Relaxed structures from a DFT study of Cr on Al's site in Al2O3 (R-3c)

They can include metastable forms and reference structures, such as a clean host or a free molecule. Learned potentials proposed many of the starting structures, and made any amorphous part.

A periodic cell (Al75CrO114, charge +2, atomic moments summing to 0.9 μB), relaxed in r2SCAN:
190
Lattice="7.1392 9.6176 4.3319 11.8987 -1.3739 -4.3319 -4.7595 10.9915 -4.3319" pbc="T T T"
O 7.869 8.262 -7.566
O 5.551 9.687 -7.577
O 7.99 10.974 -7.538
Cr 7.152 9.609 -6.719
Al 7.115 6.802 -6.224
Al 4.718 11.036 -6.246
Al 9.577 11.016 -6.248
O 8.783 4.254 -5.425
O 6.207 5.477 -5.407
O 10.968 5.511 -5.421
O 4.039 6.76 -5.423
O 8.775 6.789 -5.44
O 6.423 8.348 -5.407
O 1.666 8.359 -5.42
O 11.163 8.364 -5.423
O 3.863 9.62 -5.435
O 8.596 9.645 -5.417
O 1.669 10.881 -5.424
O 6.398 10.857 -5.413
O 11.185 10.884 -5.414
O 4.026 12.491 -5.411
O 8.778 12.461 -5.436
O 6.218 13.734 -5.421
O 10.969 13.728 -5.425
O 8.788 14.994 -5.42
Al 7.14 4.11 -4.563
Al 11.899 4.139 -4.58
Al 0.019 8.238 -4.581
Al 4.73 8.241 -4.555
Al 9.537 8.226 -4.551
Al 2.376 12.373 -4.567
Al 7.152 12.393 -4.552
Al 11.908 12.371 -4.568
Al 9.51 16.482 -4.58
Al 11.864 1.415 -4.129
Al 4.755 5.491 -4.084
Al 9.518 5.489 -4.09
Al -2.304 9.636 -4.146
Al 2.376 9.628 -4.091
Al 11.907 9.62 -4.087
Al 4.76 13.747 -4.087
Al 9.529 13.744 -4.092
Al 11.883 17.816 -4.119
Al 7.137 9.615 -4.01
O 8.091 -0.014 -3.259
O 7.873 2.857 -3.251
O 12.621 2.852 -3.256
O 10.442 4.12 -3.256
O 3.108 5.388 -3.25
O 7.869 5.387 -3.255
O 12.626 5.382 -3.254
O 0.725 6.99 -3.253
O 5.492 6.989 -3.26
O 10.244 6.979 -3.254
O 8.063 8.241 -3.25
O 12.821 8.245 -3.251
O -1.465 8.264 -3.257
O 3.3 8.252 -3.254
O 0.725 9.513 -3.257
O 10.241 9.508 -3.262
O -1.662 11.123 -3.252
O 3.11 11.106 -3.254
O 7.874 11.105 -3.254
O 0.92 12.369 -3.252
O 5.689 12.359 -3.262
O 10.443 12.368 -3.256
O -1.673 13.616 -3.263
O 7.876 13.628 -3.253
O 12.633 13.636 -3.251
O 10.255 15.229 -3.257
O 15.008 15.274 -3.261
O 8.068 16.489 -3.253
O 10.261 17.747 -3.254
O 10.245 1.246 -3.242
O 5.685 4.124 -3.247
O 5.484 9.51 -3.25
O 12.629 11.107 -3.249
O 3.111 13.63 -3.248
O 5.491 15.227 -3.25
O 12.853 16.496 -3.244
Al 4.767 2.752 -2.414
Al 9.518 2.763 -2.405
Al 14.269 2.758 -2.417
Al -2.368 6.881 -2.415
Al 2.377 6.873 -2.409
Al 7.138 6.863 -2.4
Al 11.902 6.87 -2.41
Al 0.016 10.993 -2.404
Al 4.754 11 -2.4
Al 9.529 10.997 -2.402
Al 14.278 10.996 -2.412
Al 2.381 15.11 -2.414
Al 7.142 15.117 -2.409
Al 11.888 15.103 -2.404
Al 9.523 19.225 -2.415
Al 4.784 0 -1.947
Al 2.381 4.128 -1.928
Al 7.141 4.124 -1.922
Al 11.896 4.125 -1.929
Al 4.757 8.245 -1.913
Al 9.523 8.244 -1.913
Al 14.279 8.243 -1.928
Al 0.005 8.252 -1.928
Al 2.383 12.369 -1.922
Al 7.141 12.371 -1.913
Al 11.901 12.366 -1.923
Al 16.654 12.384 -1.94
Al -0.012 16.476 -1.943
Al 4.765 16.489 -1.928
Al 9.521 16.484 -1.929
O 4.058 1.484 -1.096
O 1.451 2.738 -1.069
O 6.222 2.752 -1.083
O -0.734 4.019 -1.09
O 4.027 4.006 -1.081
O 8.793 4.015 -1.084
O 1.648 5.61 -1.087
O 6.41 5.61 -1.085
O 11.171 5.609 -1.086
O 15.935 5.601 -1.086
O 3.837 6.872 -1.086
O 8.597 6.872 -1.081
O 13.362 6.868 -1.087
O 1.652 8.136 -1.086
O 6.412 8.136 -1.085
O 11.173 8.134 -1.087
O 15.949 8.129 -1.071
O 4.033 9.733 -1.082
O 8.79 9.731 -1.086
O 13.562 9.729 -1.081
O 1.46 10.992 -1.085
O 6.22 10.993 -1.085
O 10.979 10.991 -1.087
O 15.736 11.01 -1.091
O 4.034 12.259 -1.086
O 8.792 12.255 -1.084
O 13.55 12.254 -1.084
O 1.654 13.852 -1.084
O 6.411 13.856 -1.087
O 11.168 13.851 -1.084
O 3.835 15.128 -1.078
O 8.598 15.116 -1.086
O 1.636 16.359 -1.095
O 6.413 16.384 -1.086
O 4.026 17.998 -1.067
O 6.231 19.241 -1.097
Al 2.44 1.392 -0.292
Al 11.905 9.619 -0.252
Al 16.64 9.65 -0.281
Al 2.359 17.809 -0.3
Al 4.758 5.497 -0.25
Al 9.521 5.498 -0.243
Al 2.382 9.62 -0.242
Al 7.141 9.621 -0.244
Al 4.761 13.746 -0.248
Al 9.518 13.741 -0.243
Al 4.773 2.758 0.235
Al 2.379 6.873 0.236
Al 7.141 6.871 0.24
Al 11.903 6.869 0.235
Al 4.759 10.995 0.241
Al 9.523 10.996 0.238
Al 14.277 10.995 0.235
Al 2.382 15.107 0.237
Al 7.141 15.117 0.237
O 5.486 4.234 1.079
O 3.299 5.496 1.077
O 8.063 5.503 1.091
O 5.492 6.761 1.085
O 10.25 6.76 1.083
O 3.11 8.357 1.084
O 7.87 8.36 1.09
O 12.636 8.355 1.076
O 5.686 9.62 1.09
O 10.444 9.623 1.082
O 3.114 10.881 1.088
O 7.871 10.881 1.088
O 12.637 10.879 1.078
O 5.487 12.482 1.081
O 10.247 12.477 1.088
O 8.062 13.742 1.084
O 3.303 13.75 1.082
O 5.488 15.013 1.077
Al 4.757 8.243 1.906
Al 9.527 8.246 1.895
Al 7.137 12.372 1.903
Al 7.141 9.625 2.398
O 6.237 8.241 3.27
O 8.793 9.529 3.271
O 6.406 11.103 3.26

A periodic cell (Al31CrO48, charge +3), relaxed in HSE06:
80
Lattice="-4.7595 -8.2436 0 -9.5189 0 0 -4.7595 -2.7479 -8.6638" pbc="T T T"
Al -9.59 -8.17 -8.489
Al -7.166 -4.221 -8.488
Al -11.798 -4.098 -8.488
Al -14.278 -8.245 -8.417
O -13.303 -9.634 -7.591
O -15.966 -8.388 -7.59
O -11.186 -8.384 -7.579
O -8.805 -6.771 -7.595
O -13.559 -6.708 -7.591
O -10.975 -5.476 -7.597
O -6.18 -5.496 -7.582
O -8.77 -4.241 -7.594
O -11.186 -2.607 -7.581
O -8.76 -9.693 -7.491
O -13.531 -4.052 -7.489
O -6.256 -2.738 -7.495
Cr -4.756 -2.748 -6.77
Al -7.168 -6.881 -6.742
Al -11.892 -6.837 -6.743
Al -9.49 -2.767 -6.743
Al -9.518 -5.499 -6.254
Al -16.556 -9.611 -6.198
Al -11.952 -9.54 -6.198
Al -14.318 -5.586 -6.197
O -10.269 -9.762 -5.399
O -14.954 -9.735 -5.404
O -7.88 -8.164 -5.446
O -12.648 -8.09 -5.406
O -15.225 -6.914 -5.404
O -10.451 -6.872 -5.427
O -12.642 -5.583 -5.444
O -7.861 -5.619 -5.428
O -10.24 -4.002 -5.43
O -5.448 -4.018 -5.403
O -8.027 -2.75 -5.446
O -12.833 -2.713 -5.405
Al -9.504 -8.222 -4.568
Al -11.881 -4.144 -4.569
Al -7.161 -4.127 -4.568
Al -14.274 -8.246 -4.531
Al -11.899 -6.873 -4.087
Al -7.134 -6.87 -4.087
Al -9.52 -2.746 -4.086
Al -4.76 -2.749 -4.021
O -10.967 -8.246 -3.263
O -8.775 -6.987 -3.254
O -11.179 -5.393 -3.255
O -6.411 -5.379 -3.263
O -8.596 -4.108 -3.255
O -11.173 -2.867 -3.262
O -6.212 -8.247 -3.236
O -13.552 -6.982 -3.234
O -3.832 -4.132 -3.246
O -6.419 -2.858 -3.242
O -8.786 -1.26 -3.236
O -4.02 -1.258 -3.245
Al -9.517 -5.496 -2.44
Al -4.771 -5.502 -2.437
Al -7.136 -1.36 -2.436
Al -2.364 -1.384 -2.437
Al -9.484 -8.256 -1.94
Al -14.276 -8.247 -1.914
Al -11.921 -4.148 -1.939
Al -7.146 -4.092 -1.939
O -7.824 -8.364 -1.05
O -10.186 -6.77 -1.098
O -8.082 -5.444 -1.095
O -10.281 -4.282 -1.097
O -5.499 -4.226 -1.099
O -3.106 -2.655 -1.1
O -7.881 -2.6 -1.051
O -5.665 -1.369 -1.099
O -12.622 -8.33 -1.042
O -5.508 -6.772 -1.044
O -12.845 -5.531 -1.05
O -10.419 -1.391 -1.043
Al -11.795 -6.857 -0.327
Al -7.196 -6.793 -0.326
Al -9.554 -2.841 -0.327
Al -4.755 -2.75 -0.251

A periodic cell (Al31CrO48, charge +2, net moment 1 μB), relaxed in HSE06:
80
Lattice="-4.7595 -8.2436 0 -9.5189 0 0 -4.7595 -2.7479 -8.6638" pbc="T T T"
Al -9.559 -8.211 -8.459
Al -11.809 -4.103 -8.486
Al -14.267 -8.249 -8.423
Al -7.146 -4.161 -8.445
O -13.327 -9.628 -7.583
O -15.946 -8.37 -7.592
O -11.181 -8.359 -7.58
O -8.801 -6.763 -7.589
O -13.558 -6.709 -7.588
O -10.979 -5.477 -7.59
O -6.183 -5.495 -7.579
O -8.779 -4.238 -7.586
O -6.335 -2.66 -7.566
O -11.177 -2.617 -7.588
O -8.688 -9.637 -7.515
O -13.548 -4.077 -7.532
Al -11.891 -6.851 -6.745
Al -7.162 -6.875 -6.743
Al -9.504 -2.76 -6.738
Cr -4.73 -2.773 -6.734
Al -9.518 -5.495 -6.256
Al -16.601 -9.598 -6.241
Al -11.928 -9.579 -6.238
Al -14.317 -5.576 -6.207
O -10.26 -9.765 -5.401
O -14.986 -9.735 -5.412
O -12.639 -8.114 -5.415
O -7.877 -8.145 -5.432
O -15.219 -6.906 -5.406
O -10.449 -6.87 -5.424
O -12.642 -5.587 -5.441
O -7.864 -5.616 -5.425
O -10.248 -4.007 -5.424
O -5.475 -4.024 -5.406
O -12.825 -2.718 -5.415
O -8.049 -2.748 -5.427
Al -9.508 -8.227 -4.568
Al -11.883 -4.143 -4.56
Al -7.167 -4.126 -4.565
Al -14.276 -8.254 -4.548
Al -11.898 -6.88 -4.093
Al -7.134 -6.874 -4.087
Al -9.523 -2.747 -4.091
Al -4.765 -2.752 -4.022
O -10.968 -8.251 -3.263
O -8.779 -6.989 -3.254
O -11.179 -5.394 -3.255
O -6.411 -5.379 -3.262
O -11.173 -2.867 -3.256
O -6.212 -8.25 -3.241
O -13.548 -6.983 -3.248
O -8.599 -4.115 -3.248
O -3.836 -4.132 -3.247
O -6.419 -2.861 -3.241
O -8.79 -1.261 -3.241
O -4.019 -1.263 -3.248
Al -9.516 -5.504 -2.428
Al -4.77 -5.508 -2.42
Al -7.139 -1.366 -2.43
Al -2.365 -1.382 -2.414
Al -9.492 -8.251 -1.934
Al -14.276 -8.241 -1.92
Al -11.913 -4.139 -1.93
Al -7.141 -4.11 -1.926
O -7.84 -8.363 -1.067
O -12.618 -8.342 -1.062
O -10.211 -6.769 -1.096
O -5.496 -6.758 -1.078
O -12.83 -5.518 -1.063
O -8.067 -5.475 -1.085
O -10.266 -4.274 -1.096
O -5.491 -4.231 -1.089
O -7.88 -2.612 -1.056
O -3.096 -2.647 -1.083
O -10.417 -1.387 -1.059
O -5.664 -1.376 -1.099
Al -11.831 -6.859 -0.297
Al -7.152 -6.838 -0.277
Al -9.553 -2.822 -0.312
Al -4.746 -2.753 -0.245

A periodic cell (Al31CrO48, charge +1, net moment 2 μB), relaxed in HSE06:
80
Lattice="-4.7595 -8.2436 0 -9.5189 0 0 -4.7595 -2.7479 -8.6638" pbc="T T T"
Al -14.272 -8.241 -8.43
Al -9.527 -8.22 -8.442
Al -11.861 -4.108 -8.446
Al -7.141 -4.147 -8.444
O -13.336 -9.617 -7.589
O -8.599 -9.607 -7.585
O -15.926 -8.351 -7.59
O -11.165 -8.361 -7.579
O -8.788 -6.752 -7.589
O -13.544 -6.741 -7.592
O -10.968 -5.486 -7.589
O -6.197 -5.49 -7.581
O -13.526 -4.201 -7.573
O -8.778 -4.231 -7.588
O -6.377 -2.654 -7.578
O -11.164 -2.621 -7.583
Al -11.888 -6.855 -6.748
Al -7.142 -6.865 -6.745
Al -9.506 -2.751 -6.746
Cr -4.753 -2.752 -6.734
Al -16.617 -9.594 -6.262
Al -11.925 -9.582 -6.25
Al -14.28 -5.533 -6.254
Al -9.512 -5.489 -6.261
O -14.988 -9.727 -5.419
O -10.248 -9.733 -5.418
O -12.629 -8.113 -5.417
O -7.865 -8.134 -5.426
O -15.203 -6.876 -5.416
O -10.438 -6.865 -5.424
O -12.626 -5.596 -5.429
O -7.859 -5.605 -5.422
O -10.243 -4.002 -5.422
O -5.471 -4.012 -5.416
O -12.826 -2.729 -5.424
O -8.044 -2.741 -5.429
Al -14.274 -8.239 -4.565
Al -9.503 -8.22 -4.57
Al -11.884 -4.133 -4.571
Al -7.154 -4.119 -4.57
Al -11.893 -6.869 -4.092
Al -7.129 -6.864 -4.092
Al -9.518 -2.74 -4.093
Al -4.758 -2.743 -4.033
O -10.964 -8.243 -3.261
O -6.21 -8.239 -3.25
O -13.544 -6.976 -3.252
O -8.78 -6.977 -3.254
O -11.168 -5.381 -3.256
O -6.404 -5.371 -3.259
O -8.593 -4.112 -3.256
O -3.831 -4.12 -3.254
O -11.173 -2.856 -3.263
O -6.41 -2.853 -3.251
O -8.786 -1.256 -3.253
O -4.021 -1.255 -3.253
Al -9.514 -5.491 -2.42
Al -4.756 -5.497 -2.415
Al -7.138 -1.362 -2.417
Al -2.367 -1.369 -2.417
Al -14.272 -8.238 -1.926
Al -9.506 -8.238 -1.926
Al -11.897 -4.123 -1.929
Al -7.136 -4.109 -1.928
O -7.85 -8.354 -1.078
O -12.617 -8.349 -1.085
O -10.232 -6.754 -1.09
O -5.488 -6.754 -1.081
O -12.82 -5.496 -1.085
O -8.06 -5.48 -1.091
O -10.248 -4.239 -1.093
O -5.485 -4.229 -1.089
O -7.865 -2.623 -1.079
O -3.102 -2.635 -1.09
O -10.43 -1.375 -1.081
O -5.671 -1.368 -1.091
Al -11.878 -6.862 -0.266
Al -7.145 -6.845 -0.269
Al -9.521 -2.767 -0.272
Al -4.753 -2.744 -0.247

A periodic cell (Al31CrO48, net moment 3 μB), relaxed in HSE06:
80
Lattice="-4.7595 -8.2436 0 -9.5189 0 0 -4.7595 -2.7479 -8.6638" pbc="T T T"
Al -14.272 -8.238 -8.43
Al -9.513 -8.229 -8.432
Al -11.884 -4.121 -8.433
Al -7.141 -4.121 -8.433
O -13.363 -9.606 -7.587
O -8.556 -9.566 -7.604
O -11.162 -8.352 -7.585
O -15.911 -8.34 -7.586
O -13.542 -6.767 -7.587
O -8.783 -6.745 -7.589
O -10.964 -5.495 -7.59
O -6.208 -5.487 -7.585
O -13.519 -4.28 -7.603
O -8.79 -4.23 -7.588
O -11.167 -2.63 -7.585
O -6.461 -2.624 -7.605
Al -11.89 -6.865 -6.747
Al -7.133 -6.863 -6.747
Al -9.513 -2.743 -6.747
Cr -4.753 -2.743 -6.704
Al -16.64 -9.6 -6.269
Al -11.908 -9.61 -6.269
Al -14.266 -5.508 -6.268
Al -9.512 -5.491 -6.264
O -14.996 -9.726 -5.419
O -10.267 -9.708 -5.392
O -12.622 -8.125 -5.42
O -7.861 -8.125 -5.42
O -15.196 -6.868 -5.419
O -10.436 -6.864 -5.42
O -12.618 -5.604 -5.419
O -7.861 -5.604 -5.421
O -10.24 -4.006 -5.422
O -5.482 -4.036 -5.393
O -12.788 -2.729 -5.392
O -8.058 -2.745 -5.419
Al -14.271 -8.239 -4.578
Al -9.509 -8.228 -4.572
Al -11.883 -4.125 -4.572
Al -7.143 -4.12 -4.573
Al -11.894 -6.866 -4.097
Al -7.131 -6.865 -4.097
Al -9.513 -2.741 -4.097
Al -4.753 -2.742 -4.073
O -6.208 -8.237 -3.255
O -13.544 -6.977 -3.254
O -8.785 -6.974 -3.256
O -11.162 -5.377 -3.257
O -8.59 -4.118 -3.258
O -3.827 -4.115 -3.252
O -6.405 -2.858 -3.25
O -8.785 -1.254 -3.255
O -4.026 -1.254 -3.251
O -10.971 -8.234 -3.25
O -6.407 -5.381 -3.249
O -11.159 -2.854 -3.249
Al -9.512 -5.49 -2.412
Al -4.75 -5.492 -2.415
Al -7.135 -1.37 -2.415
Al -2.372 -1.365 -2.415
Al -14.272 -8.239 -1.926
Al -9.517 -8.239 -1.929
Al -11.89 -4.114 -1.929
Al -7.131 -4.12 -1.929
O -12.621 -8.353 -1.085
O -7.868 -8.353 -1.1
O -10.244 -6.752 -1.091
O -5.48 -6.753 -1.086
O -12.813 -5.485 -1.1
O -8.055 -5.494 -1.09
O -10.238 -4.228 -1.091
O -5.479 -4.231 -1.088
O -7.857 -2.636 -1.101
O -3.102 -2.629 -1.089
O -10.436 -1.368 -1.085
O -5.678 -1.371 -1.088
Al -11.893 -6.857 -0.251
Al -7.139 -6.87 -0.251
Al -9.504 -2.747 -0.251
Al -4.752 -2.743 -0.246

A periodic cell (Al31CrO48, charge -1, net moment 4 μB), relaxed in HSE06:
80
Lattice="-4.7595 -8.2436 0 -9.5189 0 0 -4.7595 -2.7479 -8.6638" pbc="T T T"
Al -14.261 -8.242 -8.421
Al -9.505 -8.217 -8.431
Al -11.89 -4.126 -8.428
Al -7.151 -4.133 -8.432
O -13.379 -9.61 -7.579
O -8.454 -9.414 -7.632
O -11.16 -8.355 -7.583
O -15.862 -8.317 -7.576
O -13.539 -6.792 -7.579
O -8.778 -6.726 -7.587
O -10.968 -5.506 -7.585
O -6.219 -5.492 -7.575
O -13.494 -4.375 -7.623
O -8.803 -4.229 -7.588
O -11.166 -2.636 -7.586
O -6.551 -2.631 -7.629
Cr -4.755 -2.744 -6.826
Al -11.902 -6.877 -6.741
Al -7.127 -6.873 -6.738
Al -9.521 -2.744 -6.741
Al -16.666 -9.609 -6.275
Al -11.895 -9.634 -6.264
Al -9.516 -5.498 -6.261
Al -14.281 -5.477 -6.243
O -15.006 -9.731 -5.412
O -10.3 -9.703 -5.359
O -12.629 -8.139 -5.413
O -7.863 -8.127 -5.404
O -15.2 -6.878 -5.406
O -10.437 -6.873 -5.417
O -12.615 -5.618 -5.41
O -7.877 -5.616 -5.405
O -10.245 -4.016 -5.417
O -8.068 -2.757 -5.407
O -12.769 -2.738 -5.381
O -5.509 -4.144 -5.253
Al -9.52 -8.25 -4.572
Al -14.278 -8.246 -4.576
Al -11.895 -4.123 -4.574
Al -7.154 -4.14 -4.549
Al -11.898 -6.872 -4.096
Al -7.138 -6.877 -4.089
Al -4.774 -2.773 -4.146
Al -9.517 -2.747 -4.096
O -13.548 -6.983 -3.25
O -8.796 -6.983 -3.253
O -11.158 -5.384 -3.262
O -8.603 -4.13 -3.251
O -4.04 -1.271 -3.257
O -10.987 -8.235 -3.231
O -6.214 -8.249 -3.245
O -6.435 -5.419 -3.192
O -3.821 -4.115 -3.244
O -11.153 -2.856 -3.238
O -6.415 -2.868 -3.234
O -8.79 -1.263 -3.247
Al -9.519 -5.5 -2.406
Al -4.748 -5.491 -2.414
Al -7.14 -1.385 -2.408
Al -2.39 -1.372 -2.415
Al -14.276 -8.245 -1.914
Al -9.529 -8.246 -1.938
Al -11.891 -4.108 -1.941
Al -7.13 -4.132 -1.924
O -12.626 -8.353 -1.073
O -7.883 -8.356 -1.118
O -10.246 -6.755 -1.092
O -5.476 -6.761 -1.07
O -12.803 -5.472 -1.131
O -8.062 -5.5 -1.08
O -10.241 -4.231 -1.094
O -5.48 -4.23 -1.079
O -7.86 -2.652 -1.109
O -3.109 -2.632 -1.086
O -10.44 -1.378 -1.079
O -5.681 -1.374 -1.084
Al -7.147 -6.882 -0.245
Al -11.891 -6.831 -0.246
Al -9.502 -2.763 -0.237
Al -4.758 -2.742 -0.24

A periodic cell (Al31CrO48, charge -2, net moment 5 μB), relaxed in HSE06:
80
Lattice="-4.7595 -8.2436 0 -9.5189 0 0 -4.7595 -2.7479 -8.6638" pbc="T T T"
Al -14.276 -8.244 -8.419
Al -9.517 -8.219 -8.416
Al -11.872 -4.135 -8.418
Al -7.159 -4.138 -8.418
O -13.426 -9.585 -7.575
O -8.424 -9.357 -7.611
O -11.169 -8.352 -7.579
O -15.861 -8.31 -7.575
O -13.54 -6.837 -7.575
O -8.773 -6.726 -7.583
O -10.954 -5.526 -7.583
O -6.216 -5.5 -7.579
O -13.404 -4.511 -7.611
O -8.823 -4.238 -7.583
O -11.164 -2.637 -7.579
O -6.721 -2.623 -7.612
Cr -4.761 -2.746 -7.246
Al -11.914 -6.882 -6.734
Al -7.117 -6.882 -6.734
Al -9.517 -2.728 -6.734
Al -9.517 -5.497 -6.259
Al -11.851 -9.651 -6.245
Al -16.705 -9.643 -6.246
Al -14.271 -5.44 -6.246
O -15.013 -9.728 -5.398
O -12.624 -8.143 -5.399
O -7.856 -8.114 -5.393
O -15.19 -6.866 -5.399
O -10.433 -6.866 -5.407
O -12.613 -5.629 -5.392
O -7.872 -5.608 -5.407
O -10.244 -4.019 -5.407
O -8.082 -2.751 -5.392
O -10.316 -9.661 -5.301
O -5.512 -4.109 -5.301
O -12.722 -2.724 -5.302
Al -14.276 -8.245 -4.573
Al -9.518 -8.246 -4.563
Al -11.896 -4.121 -4.563
Al -7.136 -4.125 -4.563
Al -4.757 -2.75 -4.252
Al -11.899 -6.874 -4.09
Al -7.133 -6.872 -4.091
Al -9.517 -2.745 -4.089
O -8.794 -6.972 -3.255
O -11.156 -5.383 -3.255
O -8.599 -4.134 -3.255
O -10.992 -8.217 -3.203
O -6.212 -8.246 -3.238
O -13.549 -6.984 -3.237
O -6.424 -5.415 -3.203
O -3.826 -4.114 -3.244
O -11.133 -2.859 -3.203
O -6.404 -2.873 -3.244
O -8.789 -1.259 -3.238
O -4.04 -1.26 -3.245
Al -9.517 -5.497 -2.403
Al -4.743 -5.483 -2.413
Al -7.132 -1.395 -2.414
Al -2.396 -1.37 -2.414
Al -9.534 -8.251 -1.941
Al -14.276 -8.245 -1.889
Al -11.894 -4.106 -1.94
Al -7.123 -4.134 -1.941
O -12.615 -8.355 -1.066
O -7.894 -8.356 -1.133
O -10.247 -6.755 -1.091
O -5.494 -6.753 -1.066
O -12.803 -5.474 -1.132
O -8.062 -5.501 -1.091
O -10.24 -4.237 -1.091
O -5.479 -4.234 -1.076
O -7.854 -2.664 -1.132
O -3.112 -2.635 -1.077
O -10.442 -1.386 -1.067
O -5.68 -1.382 -1.077
Al -7.184 -6.885 -0.228
Al -11.884 -6.825 -0.228
Al -9.482 -2.782 -0.228
Al -4.758 -2.749 -0.233

A periodic cell (Al31CrO48, charge -3, net moment 4 μB), relaxed in HSE06:
80
Lattice="-4.7595 -8.2436 0 -9.5189 0 0 -4.7595 -2.7479 -8.6638" pbc="T T T"
Al -9.539 -8.266 -8.412
Al -14.323 -8.245 -8.443
Al -11.899 -4.147 -8.442
Al -6.855 -4.08 -7.865
O -11.332 -10.595 -7.738
O -6.197 -5.754 -7.663
O -13.476 -4.426 -7.66
O -13.455 -9.568 -7.602
O -8.585 -9.587 -7.613
O -15.942 -8.403 -7.592
O -11.182 -8.253 -7.597
O -13.529 -6.831 -7.604
O -8.789 -6.762 -7.579
O -10.933 -5.481 -7.594
O -8.738 -4.215 -7.555
O -11.186 -2.671 -7.592
Al -11.906 -6.837 -6.758
Al -9.537 -2.709 -6.752
Al -7.145 -6.965 -6.732
Cr -5.038 -2.978 -6.615
Al -16.769 -9.697 -6.281
Al -11.867 -9.578 -6.309
Al -14.287 -5.469 -6.29
Al -9.508 -5.494 -6.271
O -15.068 -9.74 -5.419
O -7.886 -8.155 -5.417
O -12.646 -8.128 -5.415
O -15.213 -6.913 -5.417
O -10.435 -6.861 -5.418
O -12.599 -5.63 -5.433
O -7.847 -5.62 -5.434
O -10.25 -4.022 -5.418
O -8.131 -2.671 -5.428
O -10.338 -9.665 -5.315
O -12.784 -2.787 -5.344
O -5.3 -4.267 -5.04
Al -7.052 -4.041 -4.821
Al -14.303 -8.268 -4.579
Al -9.531 -8.247 -4.572
Al -11.895 -4.137 -4.55
Al -11.916 -6.878 -4.116
Al -7.13 -6.864 -4.077
Al -9.534 -2.754 -4.097
Al -4.723 -2.753 -4.114
O -13.553 -6.983 -3.256
O -8.82 -6.96 -3.305
O -11.165 -5.396 -3.274
O -8.603 -4.125 -3.296
O -6.415 -2.857 -3.29
O -8.804 -1.261 -3.253
O -6.22 -8.262 -3.233
O -11.003 -8.223 -3.228
O -6.43 -5.45 -3.175
O -3.775 -4.125 -3.187
O -11.142 -2.851 -3.209
O -4.043 -1.259 -3.246
Al -9.521 -5.483 -2.442
Al -4.754 -5.489 -2.406
Al -7.146 -1.392 -2.427
Al -2.413 -1.368 -2.267
Al -7.126 -4.137 -2.028
Al -14.303 -8.249 -1.903
Al -9.55 -8.233 -1.949
Al -11.907 -4.109 -1.916
O -7.933 -8.273 -1.202
O -7.852 -2.67 -1.156
O -12.637 -8.376 -1.097
O -10.289 -6.756 -1.108
O -5.484 -6.734 -1.107
O -12.814 -5.501 -1.094
O -8.095 -5.475 -1.133
O -10.24 -4.255 -1.124
O -5.483 -4.216 -1.102
O -3.124 -2.663 -1.114
O -5.683 -1.376 -1.09
O -10.444 -1.359 -1.016
Al -7.211 -6.849 -0.351
Al -9.489 -2.783 -0.264
Al -4.696 -2.731 -0.252
Al -11.942 -6.879 -0.226

A periodic cell (Al31CrO48, charge -3, net moment 4 μB), relaxed in HSE06:
80
Lattice="-4.7595 -8.2436 0 -9.5189 0 0 -4.7595 -2.7479 -8.6638" pbc="T T T"
Al -14.276 -8.244 -8.421
Al -9.518 -8.217 -8.416
Al -11.869 -4.136 -8.416
Al -7.162 -4.141 -8.417
O -13.429 -9.583 -7.573
O -8.418 -9.35 -7.605
O -11.169 -8.357 -7.574
O -15.858 -8.31 -7.573
O -13.542 -6.839 -7.574
O -8.774 -6.724 -7.58
O -10.951 -5.526 -7.58
O -6.212 -5.499 -7.574
O -13.4 -4.517 -7.605
O -8.826 -4.24 -7.581
O -11.167 -2.635 -7.575
O -6.733 -2.623 -7.606
Cr -4.764 -2.744 -7.293
Al -11.916 -6.883 -6.736
Al -7.117 -6.882 -6.736
Al -9.517 -2.728 -6.736
Al -9.516 -5.497 -6.257
Al -16.704 -9.643 -6.24
Al -11.851 -9.649 -6.239
Al -14.271 -5.44 -6.24
O -15.012 -9.729 -5.397
O -12.624 -8.142 -5.398
O -7.854 -8.111 -5.392
O -15.192 -6.865 -5.398
O -10.435 -6.866 -5.407
O -12.61 -5.631 -5.391
O -7.871 -5.61 -5.408
O -10.243 -4.018 -5.408
O -8.084 -2.751 -5.391
O -10.312 -9.662 -5.303
O -5.513 -4.105 -5.302
O -12.724 -2.726 -5.304
Al -14.277 -8.244 -4.566
Al -9.518 -8.245 -4.564
Al -11.895 -4.12 -4.564
Al -7.136 -4.125 -4.564
Al -4.756 -2.75 -4.256
Al -11.898 -6.874 -4.086
Al -7.132 -6.872 -4.086
Al -9.518 -2.746 -4.085
O -8.794 -6.974 -3.255
O -11.157 -5.383 -3.254
O -8.598 -4.134 -3.254
O -10.985 -8.218 -3.207
O -6.213 -8.246 -3.241
O -13.548 -6.984 -3.24
O -6.427 -5.407 -3.209
O -3.825 -4.117 -3.248
O -11.139 -2.865 -3.209
O -6.407 -2.873 -3.248
O -8.789 -1.259 -3.24
O -4.039 -1.257 -3.248
Al -9.516 -5.498 -2.405
Al -4.745 -5.484 -2.417
Al -7.132 -1.394 -2.417
Al -2.395 -1.372 -2.417
Al -9.533 -8.252 -1.937
Al -14.276 -8.245 -1.872
Al -11.893 -4.105 -1.937
Al -7.122 -4.134 -1.937
O -12.601 -8.357 -1.067
O -7.895 -8.361 -1.13
O -10.244 -6.753 -1.091
O -5.499 -6.74 -1.069
O -12.806 -5.471 -1.129
O -8.066 -5.5 -1.091
O -10.239 -4.241 -1.091
O -5.479 -4.231 -1.078
O -7.849 -2.662 -1.129
O -3.115 -2.636 -1.078
O -10.45 -1.397 -1.07
O -5.678 -1.384 -1.078
Al -7.188 -6.885 -0.23
Al -11.883 -6.821 -0.231
Al -9.48 -2.784 -0.23
Al -4.758 -2.75 -0.236
